Relaxed structures: CsRbAuCl

In CsRbAuCl, one Rb atom in 7 was replaced by K, Sr or Ba. All runs used one cell of 28 atoms, in which the atoms and the lattice relaxed.

CsRbAuCl (R3m), relaxed in r2SCAN (our DFT code):
{"group": "R3m", "cell": {"a": 4.881, "c": 24.508}, "sites": [["Au", "3a", 0, 0, 0.2416], ["Cl", "3a", 0, 0, 0.7504], ["Cs", "3a", 0, 0, 0.9994], ["Rb", "3a", 0, 0, 0.4904]]}

CsRbAuCl (R3m), relaxed in PBEsol (our DFT code):
{"group": "R3m", "cell": {"a": 4.803, "c": 24.193}, "sites": [["Au", "3a", 0, 0, 0.7574], ["Cl", "3a", 0, 0, 0.2502], ["Cs", "3a", 0, 0, 0.001], ["Rb", "3a", 0, 0, 0.5096]]}

CsRbAuCl (R3m), relaxed in r2SCAN+SOC (our DFT code):
{"group": "R3m", "cell": {"a": 4.876, "c": 24.519}, "sites": [["Au", "3a", 0, 0, 0.2417], ["Cl", "3a", 0, 0, 0.7504], ["Cs", "3a", 0, 0, 0.9993], ["Rb", "3a", 0, 0, 0.4904]]}

K substituting for Rb in CsRbAuCl (R3m), 1 in 7, relaxed in r2SCAN (our DFT code):
{"group": "R3", "cell": {"a": 12.862, "c": 24.464}, "sites": [["Au", "3a", 0, 0, 0.527], ["Au", "9b", 0.0488, 0.2389, 0.1941], ["Au", "9b", 0.1482, 0.7109, 0.5261], ["Cl", "3a", 0, 0, 0.0367], ["Cl", "9b", 0.0448, 0.2309, 0.7039], ["Cl", "9b", 0.1435, 0.7159, 0.0363], ["Cs", "3a", 0, 0, 0.2853], ["Cs", "9b", 0.0448, 0.2379, 0.9524], ["Cs", "9b", 0.1397, 0.7112, 0.2844], ["K", "3a", 0, 0, 0.7743], ["Rb", "9b", 0.0502, 0.2403, 0.443], ["Rb", "9b", 0.1429, 0.7162, 0.7764]]}

K substituting for Rb in CsRbAuCl (R3m), 1 in 7, relaxed in PBEsol (our DFT code):
{"group": "R3", "cell": {"a": 12.663, "c": 24.138}, "sites": [["Au", "3a", 0, 0, 0.3852], ["Au", "9b", 0.0486, 0.2389, 0.0523], ["Au", "9b", 0.1481, 0.7113, 0.3844], ["Cl", "3a", 0, 0, 0.8934], ["Cl", "9b", 0.0452, 0.2317, 0.5603], ["Cl", "9b", 0.1434, 0.7157, 0.8928], ["Cs", "3a", 0, 0, 0.142], ["Cs", "9b", 0.0452, 0.2378, 0.8091], ["Cs", "9b", 0.14, 0.7115, 0.1411], ["K", "3a", 0, 0, 0.631], ["Rb", "9b", 0.05, 0.2401, 0.3001], ["Rb", "9b", 0.1428, 0.716, 0.6336]]}

K substituting for Rb in CsRbAuCl (R3m), 1 in 7, relaxed in r2SCAN+SOC (our DFT code):
{"group": "R3", "cell": {"a": 12.85, "c": 24.473}, "sites": [["Au", "3a", 0, 0, 0.4728], ["Au", "9b", 0.0442, 0.815, 0.1404], ["Au", "9b", 0.1432, 0.4277, 0.4724], ["Cl", "3a", 0, 0, 0.9632], ["Cl", "9b", 0.0493, 0.8102, 0.6304], ["Cl", "9b", 0.1472, 0.4358, 0.9628], ["Cs", "3a", 0, 0, 0.7148], ["Cs", "9b", 0.0445, 0.8063, 0.3824], ["Cs", "9b", 0.1402, 0.4288, 0.7143], ["K", "3a", 0, 0, 0.2259], ["Rb", "9b", 0.0496, 0.8095, 0.8903], ["Rb", "9b", 0.1433, 0.4264, 0.2237]]}

K substituting for Rb in CsRbAuCl (R3m), 1 in 7, relaxed in HSE06 (VASP):
{"group": "R3", "cell": {"a": 13.048, "c": 24.776}, "sites": [["Au", "3a", 0, 0, 0.187], ["Au", "9b", 0.0451, 0.8142, 0.8544], ["Au", "9b", 0.1431, 0.4278, 0.1865], ["Cl", "3a", 0, 0, 0.6782], ["Cl", "9b", 0.049, 0.8099, 0.3454], ["Cl", "9b", 0.1468, 0.4346, 0.6777], ["Cs", "3a", 0, 0, 0.4278], ["Cs", "9b", 0.0453, 0.8074, 0.0951], ["Cs", "9b", 0.1411, 0.4289, 0.4275], ["K", "3a", 0, 0, 0.9408], ["Rb", "9b", 0.0491, 0.8094, 0.6054], ["Rb", "9b", 0.1431, 0.4266, 0.939]]}

Sr substituting for Rb in CsRbAuCl (R3m), 1 in 7, relaxed in r2SCAN (our DFT code):
{"group": "R3", "cell": {"a": 12.715, "c": 24.718}, "sites": [["Au", "3a", 0, 0, 0.1861], ["Au", "9b", 0.0366, 0.8279, 0.8587], ["Au", "9b", 0.1398, 0.4253, 0.187], ["Cl", "3a", 0, 0, 0.678], ["Cl", "9b", 0.0525, 0.811, 0.3453], ["Cl", "9b", 0.1631, 0.458, 0.6723], ["Cs", "3a", 0, 0, 0.4305], ["Cs", "9b", 0.041, 0.7994, 0.0996], ["Cs", "9b", 0.1349, 0.4293, 0.428], ["Rb", "9b", 0.0476, 0.8094, 0.6033], ["Rb", "9b", 0.147, 0.4275, 0.9371], ["Sr", "3a", 0, 0, 0.9381]]}

Sr substituting for Rb in CsRbAuCl (R3m), 1 in 7, relaxed in PBEsol (our DFT code):
{"group": "R3", "cell": {"a": 12.48, "c": 24.466}, "sites": [["Au", "3a", 0, 0, 0.3864], ["Au", "9b", 0.0472, 0.2413, 0.0526], ["Au", "9b", 0.1672, 0.7019, 0.38], ["Cl", "3a", 0, 0, 0.8938], ["Cl", "9b", 0.0384, 0.2103, 0.5639], ["Cl", "9b", 0.144, 0.7191, 0.8926], ["Cs", "3a", 0, 0, 0.1413], ["Cs", "9b", 0.0396, 0.2372, 0.8103], ["Cs", "9b", 0.1305, 0.7063, 0.1373], ["Rb", "9b", 0.0536, 0.24, 0.3016], ["Rb", "9b", 0.1421, 0.7142, 0.6357], ["Sr", "3a", 0, 0, 0.6301]]}

Sr substituting for Rb in CsRbAuCl (R3m), 1 in 7, relaxed in r2SCAN+SOC (our DFT code):
{"group": "R3", "cell": {"a": 12.698, "c": 24.735}, "sites": [["Au", "3a", 0, 0, 0.5285], ["Au", "9b", 0.0479, 0.2413, 0.1941], ["Au", "9b", 0.162, 0.703, 0.5224], ["Cl", "3a", 0, 0, 0.0364], ["Cl", "9b", 0.0385, 0.209, 0.7084], ["Cl", "9b", 0.1445, 0.7192, 0.0357], ["Cs", "3a", 0, 0, 0.2838], ["Cs", "9b", 0.0389, 0.2374, 0.9529], ["Cs", "9b", 0.1322, 0.7074, 0.2812], ["Rb", "9b", 0.0532, 0.2394, 0.4439], ["Rb", "9b", 0.1426, 0.7145, 0.7776], ["Sr", "3a", 0, 0, 0.7758]]}

Sr substituting for Rb in CsRbAuCl (R3m), 1 in 7, relaxed in HSE06 (our DFT code):
{"group": "R3", "cell": {"a": 12.949, "c": 24.906}, "sites": [["Au", "3a", 0, 0, 0.3855], ["Au", "9b", 0.048, 0.2415, 0.0517], ["Au", "9b", 0.162, 0.7054, 0.3792], ["Cl", "3a", 0, 0, 0.8935], ["Cl", "9b", 0.0388, 0.2072, 0.5663], ["Cl", "9b", 0.1445, 0.7195, 0.8918], ["Cs", "3a", 0, 0, 0.1424], ["Cs", "9b", 0.0416, 0.2359, 0.81], ["Cs", "9b", 0.1349, 0.709, 0.14], ["Rb", "9b", 0.053, 0.2388, 0.2999], ["Rb", "9b", 0.1417, 0.7132, 0.6343], ["Sr", "3a", 0, 0, 0.6327]]}

Ba substituting for Rb in CsRbAuCl (R3m), 1 in 7, relaxed in r2SCAN (our DFT code):
{"group": "R3", "cell": {"a": 12.773, "c": 24.828}, "sites": [["Au", "3a", 0, 0, 0.4718], ["Au", "9b", 0.0409, 0.8199, 0.1424], ["Au", "9b", 0.1384, 0.4259, 0.4731], ["Ba", "3a", 0, 0, 0.2203], ["Cl", "3a", 0, 0, 0.9641], ["Cl", "9b", 0.0494, 0.8096, 0.6312], ["Cl", "9b", 0.1572, 0.4487, 0.9601], ["Cs", "3a", 0, 0, 0.7169], ["Cs", "9b", 0.0445, 0.8026, 0.3852], ["Cs", "9b", 0.1362, 0.4275, 0.7131], ["Rb", "9b", 0.0453, 0.8097, 0.8894], ["Rb", "9b", 0.1463, 0.4305, 0.2233]]}

Ba substituting for Rb in CsRbAuCl (R3m), 1 in 7, relaxed in PBEsol (our DFT code):
{"group": "R3", "cell": {"a": 12.557, "c": 24.499}, "sites": [["Au", "3a", 0, 0, 0.3863], ["Au", "9b", 0.0452, 0.241, 0.052], ["Au", "9b", 0.1558, 0.7071, 0.3819], ["Ba", "3a", 0, 0, 0.6356], ["Cl", "3a", 0, 0, 0.8931], ["Cl", "9b", 0.0418, 0.2182, 0.5629], ["Cl", "9b", 0.143, 0.7161, 0.8921], ["Cs", "3a", 0, 0, 0.14], ["Cs", "9b", 0.0423, 0.2387, 0.8105], ["Cs", "9b", 0.1351, 0.7105, 0.1379], ["Rb", "9b", 0.0494, 0.2364, 0.3006], ["Rb", "9b", 0.1427, 0.7116, 0.6349]]}

Ba substituting for Rb in CsRbAuCl (R3m), 1 in 7, relaxed in r2SCAN+SOC (our DFT code):
{"group": "R3", "cell": {"a": 12.766, "c": 24.817}, "sites": [["Au", "3a", 0, 0, 0.5284], ["Au", "9b", 0.0458, 0.2407, 0.1937], ["Au", "9b", 0.1532, 0.7074, 0.5243], ["Ba", "3a", 0, 0, 0.7799], ["Cl", "3a", 0, 0, 0.036], ["Cl", "9b", 0.0418, 0.2181, 0.7065], ["Cl", "9b", 0.1431, 0.716, 0.0354], ["Cs", "3a", 0, 0, 0.283], ["Cs", "9b", 0.0418, 0.2392, 0.9536], ["Cs", "9b", 0.1356, 0.7109, 0.2813], ["Rb", "9b", 0.0492, 0.2363, 0.4433], ["Rb", "9b", 0.143, 0.7121, 0.7772]]}

Ba substituting for Rb in CsRbAuCl (R3m), 1 in 7, relaxed in HSE06 (VASP):
{"group": "R3", "cell": {"a": 12.974, "c": 25.025}, "sites": [["Au", "3a", 0, 0, 0.1857], ["Au", "9b", 0.0416, 0.8214, 0.8573], ["Au", "9b", 0.1377, 0.4255, 0.1867], ["Ba", "3a", 0, 0, 0.9363], ["Cl", "3a", 0, 0, 0.6776], ["Cl", "9b", 0.0502, 0.8102, 0.3463], ["Cl", "9b", 0.1591, 0.4506, 0.6745], ["Cs", "3a", 0, 0, 0.43], ["Cs", "9b", 0.0451, 0.8031, 0.0983], ["Cs", "9b", 0.1387, 0.4293, 0.4268], ["Rb", "9b", 0.0442, 0.8087, 0.604], ["Rb", "9b", 0.1468, 0.4305, 0.9385]]}
